Relaxed structures: PbTi2SnO6

In PbTi2SnO6, every Pb atom was replaced by Ca, Sr or Ba. Each began in the structure of PbTi2SnO6, and the atoms and the lattice relaxed within its symmetry.

CaTi2SnO6 (Fm-3m), held on the lattice of PbTi2SnO6, relaxed in PBEsol (VASP):
{"group": "Fm-3m", "cell": {"a": 7.823}, "sites": [["Ca", "4a", 0, 0, 0], ["O", "24d", 0, 0.25, 0.25], ["Sn", "4b", 0, 0, 0.5], ["Ti", "8c", 0.25, 0.25, 0.25]]}
